Crystal record: W3Ir2Ru (P4/mmm)

This crystal was built from W3Ir2Rh (P4/mmm) by replacing Rh by Ru.

Method
We optimised the atoms and lattice with plane-wave r2SCAN in our DFT code, keeping the symmetry. For comparison we relaxed it with the hybrid HSE06 (our DFT code).

Computing times, on virtual CPUs of a shared Intel Xeon server
Method | k-points | One run
r2SCAN (our DFT code) | 13×13×3 | 45 s on 1 CPU
rSCAN (VASP) | 13×13×3 | not given
SCAN+rVV10 (VASP) | 13×13×3 | not given
HSE06 (our DFT code) | 11×11×3 | 45 s on 4 CPUs
PBEsol+DMFT (w2dynamics) | 18×18×4 | not given
One run is the wall time to compute the 6-atom cell from scratch, at fixed geometry with those k-points, plus any analysis of its bands, orbitals and charges, which differs between methods. DMFT's k-points and times are for primitive cells, which can have fewer atoms, and one run covers its bands and all the iterations of its loop.

The plasma energy is the unscreened one, from the bands' slopes on the Fermi surface, which was sampled on a fine grid of its own, and not on the k-mesh. It is not the plasmon's energy, which is shifted by transitions between bands. Among metals that have been measured, Drude fits to optical data mostly come within 10% of such values for simple and noble metals. They are up to about 40% lower for transition metals and their compounds, and lower still for strongly correlated ones. The mean over directions is a root mean square, and can be far from the value in any one direction: here the values in the basal plane and along c differ by a factor of up to 1.6. Spin-orbit coupling can matter with Ir and W: in tests on metals with 5d elements, it lowered the plasma energy by 5% typically and 17% at most. The resistivity is only the part that phonons cause in a perfect, ordered crystal, by the Boltzmann equation with harmonic phonons and no thermal expansion. In tests, half of 74 compounds measured 1.1 to 2 times r2SCAN's value, or 1.2 to 2.1 times PBEsol's, in part from their defects. A quarter measured more, carbides often several times as much, and a few about a third less than was computed. Spin-orbit coupling is left out, and can matter with Ir or W: in tests with Ta, W, Re, Ir and Pt, leaving it out put the resistivity 4 to 36% low. The mean over directions is the inverse of the mean conductivity, and is near a polycrystal's value. HSE06 tends to make a metal's bands too wide and its moments too large, so a GGA is often nearer to measurement.

Structure
The crystal is tetragonal (P4/mmm). Its primitive cell in fractional coordinates:
a, b, c = 2.77, 2.77, 11.61 Å; α, β, γ = 90°, 90°, 90°
Ru 0.5 0.5 0.5
W 0 0 0
W 0 0 0.3361
W 0 0 0.6639
Ir 0.5 0.5 0.1659
Ir 0.5 0.5 0.8341

Properties
Formation energy (eV/atom): r2SCAN gives −0.166, HSE06 gives −0.196
Volume per atom (Å³): r2SCAN gives 14.84, HSE06 gives 14.67
Resistivity from phonons at 300 K (mean over directions), in μΩ cm: r2SCAN gives 12.6
Drude plasma energy (mean over directions), in eV: r2SCAN gives 7.03

It has no band gap in r2SCAN, and the states at the Fermi level are mainly W d, Ru d and Ir d. It has none in HSE06 either. Dynamical mean-field theory (PBEsol+DMFT in w2dynamics; U = 4.7 eV and J = 0.62 eV on Ru d) describes the paramagnet at 600 K. Such results depend on U and J. The paramagnet is a Fermi liquid. It has a mass enhancement of 1.0 and no large unscreened d moment.

Stability
At 0 K, r2SCAN finds no imaginary vibration in a supercell of 300 atoms.